Crystal record: Ru2Ge (Pnma)

Ru2Ge was derived from Ru2Si (Pnma) by replacing Si by Ge.

Structure relaxed by r2SCAN in our DFT code. Also run on that structure: the hybrid HSE06 (our DFT code). Relaxed separately: PBEsol (our DFT code) and the machine-learned potential MACE-MPA-0.

Computing times, on virtual CPUs of a shared Intel Xeon server
Method | k-points | One run
r2SCAN (our DFT code) | 6×7×4 | 2.3 min on 1 CPU
r2SCAN (VASP) | 6×7×4 | not given
PBEsol (our DFT code) | 6×7×4 | 76 s on 1 CPU
r2SCAN+D3(BJ) (our DFT code) | 6×7×4 | 84 s on 1 CPU
HSE06 (our DFT code) | 6×7×4 | 2.1 min on 6 CPUs
MACE-MPA-0 | n/a | under 1 s on 1 CPU
One run is the wall time to compute the 12-atom cell from scratch, at fixed geometry with those k-points, plus any analysis of its bands, orbitals and charges, which differs between methods.

HSE06 tends to make a metal's bands too wide and its moments too large, so a GGA is often nearer to measurement. The density of states is a broadened average over interpolated bands, and can be 20% or more from the value at the Fermi level itself.

data_Ru2Ge
_symmetry_space_group_name_H-M 'Pnma'
_symmetry_Int_Tables_number 62
_cell_length_a 5.35
_cell_length_b 4.101
_cell_length_c 7.518
_cell_angle_alpha 90
_cell_angle_beta 90
_cell_angle_gamma 90
loop_
_atom_site_label
_atom_site_fract_x
_atom_site_fract_y
_atom_site_fract_z
Ge1 0.1979 0.25 0.098
Ru1 0.0134 0.25 0.7841
Ru2 0.1658 0.25 0.4357

At 0 K, PBEsol finds no imaginary vibration at the zone centre.

Formation energy (eV/atom): r2SCAN gives −0.083, PBEsol gives −0.118, MACE-MPA-0 gives −0.093
Volume per atom (Å³): r2SCAN gives 13.75, PBEsol gives 13.58, MACE-MPA-0 gives 14.05
Bulk modulus (GPa): PBEsol gives 262, MACE-MPA-0 gives 278
Density of states within 0.4 eV of E_F (states/eV per atom): r2SCAN gives 0.82, HSE06 gives 0.55, PBEsol gives 0.88
Shear modulus (GPa): PBEsol gives 101, MACE-MPA-0 gives 93
Debye temperature from elasticity (K): PBEsol gives 421, MACE-MPA-0 gives 406

It has no band gap in r2SCAN, and the states at the Fermi level are mainly Ru d. It has none in HSE06 either.